Relaxed structures: TiWC

In TiWC, every C atom was replaced by Si or Ge. Each began in the structure of TiWC, and the atoms and the lattice relaxed within its symmetry.

TiWC (R3m), relaxed in r2SCAN (our DFT code):
{"group": "R3m", "cell": {"a": 3.009, "c": 14.481}, "sites": [["C", "3a", 0, 0, 0.4997], ["Ti", "3a", 0, 0, 0.7513], ["W", "3a", 0, 0, 0.249]]}

TiWC (R3m), relaxed in PW91 (Quantum ESPRESSO):
{"group": "R3m", "cell": {"a": 3.027, "c": 14.485}, "sites": [["C", "3a", 0, 0, 0.4996], ["Ti", "3a", 0, 0, 0.7515], ["W", "3a", 0, 0, 0.2489]]}

TiWC (R3m), relaxed in r2SCAN+rVV10 (VASP):
{"group": "R3m", "cell": {"a": 3.003, "c": 14.447}, "sites": [["C", "3a", 0, 0, 0.5003], ["Ti", "3a", 0, 0, 0.2492], ["W", "3a", 0, 0, 0.7505]]}

TiWGe (R3m), unstable to distortion according to a learned potential, relaxed in PBEsol (our DFT code):
{"group": "R3m", "cell": {"a": 2.829, "c": 20.362}, "sites": [["Ge", "3a", 0, 0, 0.5003], ["Ti", "3a", 0, 0, 0.2747], ["W", "3a", 0, 0, 0.725]]}

TiWGe (R3m), unstable to distortion according to a learned potential, relaxed in PW91 (Quantum ESPRESSO):
{"group": "R3m", "cell": {"a": 2.864, "c": 20.588}, "sites": [["Ge", "3a", 0, 0, 0.4998], ["Ti", "3a", 0, 0, 0.7251], ["W", "3a", 0, 0, 0.2751]]}

TiWGe (R3m), unstable to distortion according to a learned potential, relaxed in r2SCAN+rVV10 (VASP):
{"group": "R3m", "cell": {"a": 2.835, "c": 20.491}, "sites": [["Ge", "3a", 0, 0, 0.5002], ["Ti", "3a", 0, 0, 0.2746], ["W", "3a", 0, 0, 0.7252]]}

TiWGe (R3m), unstable to distortion according to a learned potential, relaxed in PBE (SIESTA):
{"group": "R3m", "cell": {"a": 2.866, "c": 20.718}, "sites": [["Ge", "3a", 0, 0, 0.5003], ["Ti", "3a", 0, 0, 0.2751], ["W", "3a", 0, 0, 0.7246]]}
